Crystal record: Eu4Rh3Ga16 (P4/mmm)

The starting structure is that of Gd4Co3Ga16 (P4/mmm), with Gd replaced by Eu, and Co replaced by Rh.

VASP relaxed the atoms and the lattice in PBE+U, with PBE PAW potentials (Ga_d, Rh_pv, Eu), a 520 eV cutoff, Gaussian smearing of 0.1 eV, U = 6 eV on Eu f and 4×4×3 k-points along the computed cell's own vectors. The spins are collinear and spin–orbit coupling is left out, so no moment has an orbital part. An atom's moment is the part within a sphere round it, so the atoms' moments needn't add up to the cell's. In a test, a search of spin orders like the one below ended with antiparallel spins for three in four known antiferromagnets, and with parallel ones for seven in eight ferromagnets.

Computing times, on virtual CPUs of a shared Intel Xeon server
Method | k-points | Work | Runs | Total CPU time
PBE+U (VASP) | 4×4×3 | 1 cell of 23 atoms, relaxed | 8 | 43 h
A total includes any relaxation, mostly from another method's geometry, and further runs for band edges, spin states, other properties or references, whose cells and meshes can differ.

The PBE+U formation energy is against the pure elements, each relaxed by the same method, and has no fitted corrections. In a test on known compounds, such values lay typically 0.05 eV per atom from measured enthalpies, and over 0.18 in one case of ten. It doesn't show whether the crystal is stable against other compounds.

Property | Method and value
Net spin moment of the 23-atom cell | PBE+U gives 0.00 μB
Formation energy | PBE+U gives −0.500 eV/atom
Volume | PBE+U gives 19.58 Å³ per atom

In PBE+U the state given has antiparallel spins that cancel, and no gap or one of under 0.1 eV. Its spins started with sizes of 7 μB on Eu. The crystal was first relaxed from a start with parallel spins, and two other patterns of signs were then tried at that geometry. The lower lay 9 meV per atom of Eu below the first state, so it was relaxed in its turn and is the one given. The first had parallel spins, with a net moment of 28.08 μB for this cell. So small a difference leaves the true order open. The relaxation kept the symmetry of the atoms and their starting spins. Any distortions of under 0.02 Å were then averaged out.

The crystal is tetragonal (P4/mmm). Its 23-atom cell in extended XYZ format, in Å:
23
Lattice="6.2617 0 0 0 6.2617 0 0 0 11.4858" pbc="T T T"
Ga 3.131 3.131 2.546
Ga 3.131 3.131 8.94
Ga 0 0 9
Ga 0 0 2.486
Ga 4.924 4.924 0
Ga 1.338 1.338 0
Ga 1.338 4.924 0
Ga 4.924 1.338 0
Ga 4.682 4.682 7.087
Ga 1.58 1.58 7.087
Ga 1.58 4.682 4.399
Ga 4.682 1.58 4.399
Ga 1.58 1.58 4.399
Ga 4.682 4.682 4.399
Ga 1.58 4.682 7.087
Ga 4.682 1.58 7.087
Rh 3.131 3.131 0
Rh 3.131 0 5.743
Rh 0 3.131 5.743
Eu 0 3.131 9.298
Eu 0 3.131 2.188
Eu 3.131 0 2.188
Eu 3.131 0 9.298

Spin moments in μB, in the same order of atoms:
PBE+U: 0.00 0.00 0.00 0.00 0.00 0.00 0.00 0.00 0.00 0.00 0.00 0.00 0.00 0.00 0.00 0.00 0.00 0.00 0.00 6.68 −6.68 6.68 −6.68